Relaxed structures: InAlO3

Superlattices of InAlO3 and InGaO3 were built with (0001) interfaces. Each has n planes of Al and then n of Ga, and n was varied. Indices refer to the conventional cell of the ordered crystal (R3c). Each stands free: its atoms and lattice relaxed, so the two kinds of layer share one in-plane lattice. The two pure crystals are given unstrained, in the same structure.

In2AlGaO6 (R3), 1 + 1 superlattice, relaxed in PBE (VASP):
{"group": "R3", "cell": {"a": 5.265, "c": 13.796}, "sites": [["Al", "3a", 0, 0, 0.649], ["Ga", "3a", 0, 0, 0.1454], ["In", "3a", 0, 0, 0.3641], ["In", "3a", 0, 0, 0.867], ["O", "9b", 0.0054, 0.6163, 0.914], ["O", "9b", 0.0224, 0.3971, 0.4108]]}

In2AlGaO6 (R3), 2 + 2 superlattice, relaxed in PBE (VASP):
{"group": "R3", "cell": {"a": 5.264, "c": 27.609}, "sites": [["Al", "3a", 0, 0, 0.675], ["Al", "3a", 0, 0, 0.927], ["Ga", "3a", 0, 0, 0.1778], ["Ga", "3a", 0, 0, 0.4256], ["In", "3a", 0, 0, 0.0663], ["In", "3a", 0, 0, 0.3169], ["In", "3a", 0, 0, 0.568], ["In", "3a", 0, 0, 0.8176], ["O", "9b", 0.0058, 0.3892, 0.0421], ["O", "9b", 0.0108, 0.6147, 0.2941], ["O", "9b", 0.0174, 0.6264, 0.7935], ["O", "9b", 0.022, 0.3974, 0.5455]]}
